Relaxed structures: YPt2InP

Hydrostatic pressure was applied to YPt2InP. The atoms and the lattice relaxed at each pressure.

YPt2InP (P4/nmm), at 5 GPa, relaxed in PBEsol (VASP):
{"group": "P4/nmm", "origin": 2, "cell": {"a": 4.311, "c": 9.943}, "sites": [["In", "2c", 0.25, 0.25, 0.8499], ["P", "2b", 0.25, 0.75, 0.5], ["Pt", "2a", 0.25, 0.75, 0], ["Pt", "2c", 0.25, 0.25, 0.5912], ["Y", "2c", 0.25, 0.25, 0.2708]]}

YPt2InP (P4/nmm), at 10 GPa, relaxed in PBEsol (VASP):
{"group": "P4/nmm", "origin": 2, "cell": {"a": 4.257, "c": 9.897}, "sites": [["In", "2c", 0.25, 0.25, 0.8484], ["P", "2b", 0.25, 0.75, 0.5], ["Pt", "2a", 0.25, 0.75, 0], ["Pt", "2c", 0.25, 0.25, 0.5916], ["Y", "2c", 0.25, 0.25, 0.27]]}

YPt2InP (P4/nmm), at 15 GPa, relaxed in PBEsol (VASP):
{"group": "P4/nmm", "origin": 2, "cell": {"a": 4.211, "c": 9.851}, "sites": [["In", "2c", 0.25, 0.25, 0.8473], ["P", "2b", 0.25, 0.75, 0.5], ["Pt", "2a", 0.25, 0.75, 0], ["Pt", "2c", 0.25, 0.25, 0.5919], ["Y", "2c", 0.25, 0.25, 0.2693]]}
